Relaxed structures: InTe

One point defect at a time was put into InTe: In vacancy (site 1 of 3); Te-on-In antisite (site 3 of 3); Te vacancy (site 2 of 3). The perfect cell has 36 atoms. Its lattice was held, and the atoms relaxed.

InTe (C2/m), relaxed in rVV10:
{"group": "C2/m", "cell": {"a": 18.142, "b": 4.431, "c": 11.068, "beta": 99.76}, "sites": [["In", "4i", 0.0676, 0, 0.0867], ["In", "4i", 0.1339, 0.5, 0.4316], ["In", "4i", 0.2486, 0, 0.706], ["Te", "4i", 0.036, 0, 0.3388], ["Te", "4i", 0.1442, 0.5, 0.6948], ["Te", "4i", 0.1661, 0.5, 0.0473]]}

A neutral In vacancy (site 1 of 3) in InTe (C2/m), 36-atom cell, spin-polarized, relaxed in r2SCAN+D3(BJ):
35
Lattice="2.4485 0 -10.774 9.2063 -6.4849 0.0998 -9.2063 -6.4849 -0.0998" pbc="T T T"
Te 5.27 -10.898 -10.273
Te 5.27 -2.072 -10.273
Te 5.38 -6.485 -10.16
In 3.605 -8.709 -9.814
In 3.605 -4.261 -9.814
In -3.026 -8.599 -7.751
In -3.026 -4.371 -7.751
In 6.307 -6.485 -7.487
Te -1.132 -10.758 -7.379
Te -1.135 -6.485 -7.422
Te -1.132 -2.212 -7.379
Te 2.368 -8.629 -7.192
Te -7.084 -6.485 -7.164
Te 2.368 -4.341 -7.192
In 3.768 -10.907 -6.189
In 3.768 -2.063 -6.189
In 3.899 -6.485 -6.119
In -1.409 -10.759 -4.594
In -1.436 -6.485 -4.629
In -1.409 -2.21 -4.594
Te 0.153 -8.621 -3.59
Te 0.153 -4.349 -3.59
Te 9.412 -6.485 -3.51
Te 3.577 -10.796 -3.328
Te 3.574 -6.485 -3.294
Te 3.577 -2.174 -3.328
In -3.815 -6.485 -3.226
In 5.396 -8.663 -3.117
In 5.396 -4.307 -3.117
In 7.854 -6.485 -1.198
In -0.913 -8.567 -0.899
In -0.913 -4.402 -0.899
Te -2.852 -6.485 -0.557
Te -2.81 -10.749 -0.49
Te -2.81 -2.221 -0.49

A neutral In vacancy (site 1 of 3) in InTe (C2/m), 36-atom cell, spin-polarized, relaxed in rVV10:
35
Lattice="2.2069 0 -10.8455 9.0668 -6.6472 0.2752 -9.0668 -6.6472 -0.2752" pbc="T T T"
Te 4.847 -11.287 -10.315
Te 4.847 -2.007 -10.315
Te 5.16 -6.647 -10.24
In 3.318 -8.903 -9.881
In 3.318 -4.391 -9.881
In -3.111 -8.789 -7.968
In -3.111 -4.506 -7.968
Te -1.204 -11 -7.605
Te -1.168 -6.647 -7.602
Te -1.204 -2.294 -7.605
In 6.096 -6.647 -7.517
Te 2.11 -8.847 -7.169
Te -7.179 -6.647 -7.203
Te 2.11 -4.448 -7.169
In 3.583 -11.12 -6.084
In 3.659 -6.647 -6.073
In 3.583 -2.174 -6.084
In -1.403 -11.049 -4.742
In -1.473 -6.647 -4.743
In -1.403 -2.245 -4.742
Te 0.13 -8.835 -3.672
Te 9.44 -6.647 -3.672
Te 0.13 -4.46 -3.672
In -3.88 -6.647 -3.286
Te 3.407 -11.008 -3.166
Te 3.354 -6.647 -3.195
Te 3.407 -2.286 -3.166
In 5.276 -8.811 -2.962
In 5.276 -4.484 -2.962
In 8.115 -6.647 -0.995
In -0.996 -8.796 -0.928
In -0.996 -4.498 -0.928
Te -2.943 -6.647 -0.564
Te -2.774 -11.106 -0.5
Te -2.774 -2.188 -0.5

A neutral Te-on-In antisite (site 3 of 3) in InTe (C2/m), 36-atom cell, relaxed in r2SCAN+D3(BJ):
36
Lattice="2.4485 0 -10.774 9.2063 -6.4849 0.0998 -9.2063 -6.4849 -0.0998" pbc="T T T"
Te 5.274 -10.807 -10.21
Te 5.274 -2.162 -10.21
Te 5.36 -6.485 -10.146
In -5.775 -6.485 -9.93
In 3.495 -8.62 -9.774
In 3.495 -4.349 -9.774
Te -0.967 -6.485 -7.844
In -2.851 -8.591 -7.659
In -2.851 -4.379 -7.659
In 6.354 -6.485 -7.469
Te -1.041 -10.779 -7.419
Te -1.041 -2.191 -7.419
Te -6.866 -6.485 -7.267
Te 2.396 -8.644 -7.13
Te 2.396 -4.326 -7.13
In 3.953 -10.846 -6.154
In 3.953 -2.124 -6.154
In 3.952 -6.485 -6.103
Te -1.917 -6.485 -4.701
In -1.411 -10.715 -4.616
In -1.411 -2.255 -4.616
Te 0.225 -8.628 -3.571
Te 0.225 -4.342 -3.571
Te 9.234 -6.485 -3.507
Te 3.34 -10.729 -3.364
Te 3.34 -2.24 -3.364
Te 3.601 -6.485 -3.304
In 5.369 -8.713 -3.17
In 5.369 -4.257 -3.17
In -4.145 -6.485 -3.034
In -0.936 -8.685 -0.954
In -0.936 -4.284 -0.954
In 8.142 -6.485 -0.852
Te -2.865 -10.767 -0.59
Te -2.865 -2.203 -0.59
Te -2.796 -6.485 -0.55

A neutral Te-on-In antisite (site 3 of 3) in InTe (C2/m), 36-atom cell, relaxed in rVV10:
36
Lattice="2.2069 0 -10.8455 9.0668 -6.6472 0.2752 -9.0668 -6.6472 -0.2752" pbc="T T T"
Te 5.089 -11.09 -10.264
Te 5.089 -2.204 -10.264
In -5.867 -6.647 -10.154
Te 5.185 -6.647 -10.218
In 3.297 -8.839 -9.828
In 3.297 -4.456 -9.828
Te -0.992 -6.647 -7.962
In -2.905 -8.81 -7.826
In -2.905 -4.484 -7.826
Te -1.058 -11.047 -7.597
Te -1.058 -2.248 -7.597
In 6.175 -6.647 -7.479
Te -6.979 -6.647 -7.433
Te 2.158 -8.854 -7.136
Te 2.158 -4.44 -7.136
In 3.718 -11.116 -6.11
In 3.734 -6.647 -6.071
In 3.718 -2.178 -6.11
Te -1.965 -6.647 -4.755
In -1.434 -10.985 -4.734
In -1.434 -2.31 -4.734
Te 0.227 -8.834 -3.673
Te 0.227 -4.46 -3.673
Te 9.086 -6.647 -3.419
Te 3.07 -10.961 -3.271
Te 3.07 -2.333 -3.271
Te 3.397 -6.647 -3.213
In 5.174 -8.939 -3.061
In -4.25 -6.647 -3.086
In 5.174 -4.356 -3.061
In -0.925 -8.905 -0.979
In -0.925 -4.39 -0.979
In 7.982 -6.647 -0.703
Te -2.901 -11.028 -0.603
Te -2.801 -6.647 -0.564
Te -2.901 -2.266 -0.603

A neutral Te vacancy (site 2 of 3) in InTe (C2/m), 36-atom cell, relaxed in r2SCAN+D3(BJ):
35
Lattice="2.4485 0 -10.774 9.2063 -6.4849 0.0998 -9.2063 -6.4849 -0.0998" pbc="T T T"
Te 5.104 -10.754 -10.215
Te 5.295 -6.485 -10.152
Te 5.104 -2.216 -10.215
In -5.863 -6.485 -9.857
In 3.307 -8.526 -9.808
In 3.307 -4.444 -9.808
In -2.948 -8.666 -7.696
Te -1.099 -6.485 -7.719
In -2.948 -4.304 -7.696
Te -1.079 -10.802 -7.458
In 6.289 -6.485 -7.488
Te -1.079 -2.168 -7.458
Te -6.89 -6.485 -7.178
Te 2.352 -8.666 -7.082
Te 2.352 -4.304 -7.082
In 3.946 -10.853 -6.077
In 3.906 -6.485 -6.082
In 3.946 -2.117 -6.077
In -1.292 -6.485 -4.855
In -1.434 -10.79 -4.641
In -1.434 -2.18 -4.641
Te 0.174 -8.643 -3.644
Te 0.174 -4.326 -3.644
Te 9.286 -6.485 -3.472
Te -5.523 -8.526 -3.362
Te -5.523 -4.444 -3.362
Te 3.572 -6.485 -3.272
In 5.387 -8.676 -3.135
In -3.451 -6.485 -3.05
In 5.387 -4.294 -3.135
In -1.137 -8.199 -1.097
In -1.137 -4.771 -1.097
In 8.119 -6.485 -0.838
Te -2.79 -10.608 -0.601
Te -2.79 -2.362 -0.601

A neutral Te vacancy (site 2 of 3) in InTe (C2/m), 36-atom cell, relaxed in rVV10:
35
Lattice="2.2069 0 -10.8455 9.0668 -6.6472 0.2752 -9.0668 -6.6472 -0.2752" pbc="T T T"
Te 4.927 -11.038 -10.291
Te 4.927 -2.256 -10.291
Te 5.119 -6.647 -10.235
In -5.948 -6.647 -10.093
In 3.115 -8.751 -9.849
In 3.115 -4.544 -9.849
In -2.974 -8.862 -7.888
Te -1.082 -6.647 -7.911
In -2.974 -4.432 -7.888
Te -1.098 -11.072 -7.623
Te -1.098 -2.223 -7.623
In 6.11 -6.647 -7.504
Te -6.981 -6.647 -7.352
Te 2.133 -8.896 -7.077
Te 2.133 -4.398 -7.077
In 3.687 -6.647 -6.06
In 3.75 -11.14 -6.034
In 3.75 -2.154 -6.034
In -1.42 -6.647 -4.962
In -1.468 -11.065 -4.745
In -1.468 -2.23 -4.745
Te 0.141 -8.855 -3.733
Te 0.141 -4.44 -3.733
Te 9.14 -6.647 -3.378
Te 3.433 -11.196 -3.173
Te 3.33 -6.647 -3.197
Te 3.433 -2.099 -3.173
In 5.167 -8.897 -3.025
In 5.167 -4.397 -3.025
In -3.507 -6.647 -2.944
In -1.151 -8.479 -1.105
In -1.151 -4.815 -1.105
In 7.953 -6.647 -0.69
Te -2.865 -10.905 -0.602
Te -2.865 -2.389 -0.602
